Relaxed structures: Ba2SiS4

One point defect at a time was put into Ba2SiS4: S-on-Si antisite; Ba vacancy (6-fold site); Ba vacancy (11-fold site). The perfect cell has 28 atoms. Its lattice was held, and the atoms relaxed.

A neutral S-on-Si antisite in Ba2SiS4 (Ama2), 28-atom cell, relaxed in HSE06:
28
Lattice="0 0 -7.3998 -10.164 0 0 0 10.677 0" pbc="T T T"
S -9.36 3.218 -6.696
S -5.886 3.218 -6.696
S -4.286 7.549 -6.387
S -0.796 7.549 -6.387
S -7.623 9.899 -6.071
S -2.541 0.902 -5.693
S -2.541 4.269 -5.034
Ba -7.623 1.8 -4.455
S -7.623 6.689 -4.531
Si -2.541 2.348 -4.111
Ba -2.541 8.87 -4.137
Ba -5.019 5.275 -3.671
Ba -0.063 5.275 -3.671
S -7.623 8.43 -3.466
S -4.294 2.202 -2.915
S -0.788 2.202 -2.915
S -9.362 8.237 -2.345
S -5.884 8.237 -2.345
S -7.623 4.534 -2.051
S -2.541 6.199 -1.822
S -7.623 1.193 -1.559
S -2.541 9.517 -1.21
Si -7.623 3.045 -0.536
Ba -2.541 3.326 -0.475
Ba -10.062 0.043 -0.161
Ba -5.184 0.043 -0.161
Si -2.541 7.639 -0.209
Ba -7.623 7.091 -0.056

A neutral S-on-Si antisite in Ba2SiS4 (Ama2), 28-atom cell, relaxed in PBEsol:
28
Lattice="0 0 -7.3271 -9.9964 0 0 0 10.4859 0" pbc="T T T"
S -9.241 3.174 -6.624
S -5.754 3.174 -6.624
S -4.255 7.405 -6.293
S -0.743 7.405 -6.293
S -7.497 9.699 -5.934
S -2.499 0.857 -5.663
S -2.499 4.226 -5.027
S -7.497 6.581 -4.534
Ba -7.497 1.833 -4.365
Si -2.499 2.311 -4.082
Ba -2.499 8.701 -4.059
Ba -4.933 5.224 -3.658
Ba -0.065 5.224 -3.658
S -7.497 8.341 -3.47
S -4.265 2.156 -2.889
S -0.733 2.156 -2.889
S -9.286 8.116 -2.323
S -5.709 8.116 -2.323
S -7.497 4.426 -2.091
S -2.499 6.068 -1.819
S -7.497 1.089 -1.525
S -2.499 9.372 -1.185
Si -7.497 2.967 -0.532
Ba -2.499 3.235 -0.495
Si -2.499 7.488 -0.184
Ba -9.911 0.021 -0.116
Ba -5.084 0.021 -0.116
Ba -7.497 6.931 -0.113

A neutral S-on-Si antisite in Ba2SiS4 (Ama2), 28-atom cell, relaxed in r2SCAN:
28
Lattice="0 0 -7.4091 -10.1511 0 0 0 10.6563 0" pbc="T T T"
S -9.354 3.255 -6.707
S -5.872 3.255 -6.707
S -4.288 7.506 -6.379
S -0.787 7.506 -6.379
S -7.613 9.879 -6.051
S -2.538 0.887 -5.712
S -2.538 4.246 -5.047
S -7.613 6.696 -4.558
Ba -7.613 1.824 -4.431
Si -2.538 2.326 -4.122
Ba -2.538 8.855 -4.112
Ba -5.013 5.283 -3.704
Ba -0.063 5.283 -3.704
S -7.613 8.446 -3.487
S -4.299 2.164 -2.93
S -0.777 2.164 -2.93
S -9.383 8.25 -2.354
S -5.844 8.25 -2.354
S -7.613 4.513 -2.083
S -2.538 6.176 -1.821
S -7.613 1.185 -1.534
S -2.538 9.486 -1.186
Si -7.613 3.052 -0.535
Ba -2.538 3.313 -0.487
Si -2.538 7.601 -0.19
Ba -10.06 0.04 -0.146
Ba -5.167 0.04 -0.146
Ba -7.613 7.05 -0.082

A neutral Ba vacancy (6-fold site) in Ba2SiS4 (Ama2), 28-atom cell, spin-polarized, relaxed in HSE06:
27
Lattice="0 0 -7.3998 -10.164 0 0 0 10.677 0" pbc="T T T"
S -6.171 2.776 -6.643
S -3.993 7.901 -6.643
S -9.536 3.385 -6.327
S -0.628 7.292 -6.327
S -2.93 0.981 -5.619
S -7.234 9.696 -5.619
S -2.849 4.36 -5.015
S -7.315 6.317 -5.015
Ba -8.045 1.592 -4.176
Ba -2.119 9.086 -4.176
Si -2.749 2.443 -4.093
Si -7.415 8.234 -4.093
Ba 0 5.339 -3.953
Ba -5.082 5.339 -3.156
S -0.869 2.207 -3.105
S -9.295 8.47 -3.105
S -4.297 2.299 -2.624
S -5.866 8.378 -2.624
S -7.874 4.568 -1.829
S -2.29 6.109 -1.829
S -7.964 1.152 -1.022
S -2.2 9.525 -1.022
Ba -5.082 0 -0.409
Ba -2.107 3.135 -0.373
Ba -8.057 7.542 -0.373
Si -7.979 3.144 -0.288
Si -2.185 7.533 -0.288

A neutral Ba vacancy (6-fold site) in Ba2SiS4 (Ama2), 28-atom cell, spin-polarized, relaxed in PBEsol:
27
Lattice="0 0 -7.3271 -9.9964 0 0 0 10.4859 0" pbc="T T T"
S -5.851 2.888 -6.46
S -4.146 7.598 -6.46
S -9.273 3.341 -6.266
S -0.723 7.145 -6.266
S -2.829 0.896 -5.584
S -7.167 9.59 -5.584
S -2.741 4.284 -5.004
S -7.255 6.202 -5.004
Ba -7.71 1.714 -4.069
Si -2.661 2.368 -4.064
Si -7.336 8.118 -4.064
Ba -2.286 8.772 -4.069
Ba 0 5.243 -3.881
Ba -4.998 5.243 -3.24
S -0.768 2.205 -3.084
S -9.229 8.281 -3.084
S -4.233 2.226 -2.613
S -5.763 8.26 -2.613
S -7.664 4.422 -1.843
S -2.332 6.064 -1.843
S -7.889 1.03 -1.061
S -2.107 9.456 -1.061
Ba -4.998 0 -0.356
Ba -2.035 3.064 -0.387
Ba -7.961 7.422 -0.387
Si -7.65 2.983 -0.259
Si -2.347 7.503 -0.259

A neutral Ba vacancy (6-fold site) in Ba2SiS4 (Ama2), 28-atom cell, spin-polarized, relaxed in r2SCAN:
27
Lattice="0 0 -7.4091 -10.1511 0 0 0 10.6563 0" pbc="T T T"
S -6.1 2.852 -6.631
S -4.052 7.804 -6.631
S -9.493 3.383 -6.334
S -0.658 7.273 -6.334
S -2.937 0.953 -5.629
S -7.214 9.703 -5.629
S -2.854 4.339 -5.029
S -7.297 6.318 -5.029
Ba -7.958 1.64 -4.146
Si -2.758 2.416 -4.105
Si -7.393 8.241 -4.105
Ba -2.193 9.016 -4.146
Ba 0 5.328 -3.961
Ba -5.076 5.328 -3.152
S -0.869 2.198 -3.124
S -9.283 8.459 -3.124
S -4.318 2.264 -2.643
S -5.833 8.392 -2.643
S -7.861 4.524 -1.845
S -2.29 6.133 -1.845
S -7.994 1.114 -1.026
S -2.157 9.543 -1.026
Ba -5.076 0 -0.403
Ba -2.092 3.117 -0.38
Ba -8.059 7.539 -0.38
Si -7.926 3.103 -0.28
Si -2.225 7.553 -0.28

A neutral Ba vacancy (11-fold site) in Ba2SiS4 (Ama2), 28-atom cell, spin-polarized, relaxed in HSE06:
27
Lattice="0 0 -7.3998 -10.164 0 0 0 10.677 0" pbc="T T T"
Ba -10.114 0.082 -7.397
Ba -5.132 0.082 -7.397
S -4.289 7.571 -6.581
S -0.793 7.571 -6.581
S -9.441 3.112 -6.372
S -5.805 3.112 -6.372
S -7.623 9.677 -5.78
S -2.541 0.914 -5.603
S -7.623 6.314 -5.1
S -2.541 4.265 -4.773
Si -7.623 8.25 -4.181
Ba -2.541 8.673 -4.137
Si -2.541 2.306 -4.029
Ba -10.011 5.175 -3.747
Ba -5.235 5.175 -3.747
S -9.367 8.327 -2.952
S -5.879 8.327 -2.952
S -4.05 2.11 -2.552
S -1.032 2.11 -2.552
S -2.541 6.307 -1.986
S -7.623 4.351 -1.75
S -7.623 1.493 -1.491
S -2.541 9.681 -1.264
Ba -7.623 7.319 -0.502
Si -2.541 7.752 -0.379
Ba -2.541 3.763 -0.259
Si -7.623 3.056 -0.012

A neutral Ba vacancy (11-fold site) in Ba2SiS4 (Ama2), 28-atom cell, spin-polarized, relaxed in PBEsol:
27
Lattice="0 0 -7.3271 -9.9964 0 0 0 10.4859 0" pbc="T T T"
Ba -9.979 0.103 -7.315
Ba -5.016 0.103 -7.315
S -4.259 7.444 -6.516
S -0.739 7.444 -6.516
S -9.293 3.104 -6.414
S -5.702 3.104 -6.414
S -7.497 9.602 -5.647
S -2.499 0.844 -5.459
S -7.497 6.207 -5.056
S -2.499 4.153 -4.736
Si -7.497 8.122 -4.105
Ba -2.499 8.466 -4.109
Si -2.499 2.221 -3.814
Ba -9.85 5.005 -3.692
Ba -5.145 5.005 -3.692
S -9.261 8.193 -2.897
S -5.733 8.193 -2.897
S -4.199 2.12 -2.539
S -0.799 2.12 -2.539
S -2.499 6.121 -1.97
S -7.497 4.524 -1.717
S -7.497 1.261 -1.442
S -2.499 9.529 -1.297
Ba -7.497 7.294 -0.476
Si -2.499 7.596 -0.391
Ba -2.499 3.537 -0.282
Si -7.497 3.008 -0.216

A neutral Ba vacancy (11-fold site) in Ba2SiS4 (Ama2), 28-atom cell, spin-polarized, relaxed in r2SCAN:
27
Lattice="0 0 -7.4091 -10.1511 0 0 0 10.6563 0" pbc="T T T"
S -4.291 7.511 -6.58
S -0.784 7.511 -6.58
S -9.427 3.117 -6.398
S -5.8 3.117 -6.398
S -7.613 9.702 -5.751
S -2.538 0.898 -5.626
S -7.613 6.345 -5.055
S -2.538 4.234 -4.798
Si -7.613 8.285 -4.139
Ba -2.538 8.676 -4.138
Si -2.538 2.276 -4.028
Ba -10.018 5.169 -3.754
Ba -5.209 5.169 -3.754
S -9.363 8.38 -2.911
S -5.864 8.38 -2.911
S -4.104 2.081 -2.602
S -0.972 2.081 -2.602
S -2.538 6.268 -1.992
S -7.613 4.389 -1.754
S -7.613 1.489 -1.523
S -2.538 9.636 -1.248
Ba -7.613 7.302 -0.466
Si -2.538 7.698 -0.366
Ba -2.538 3.697 -0.276
Ba -10.09 0.071 -0.034
Ba -5.137 0.071 -0.034
Si -7.613 3.056 -0.04
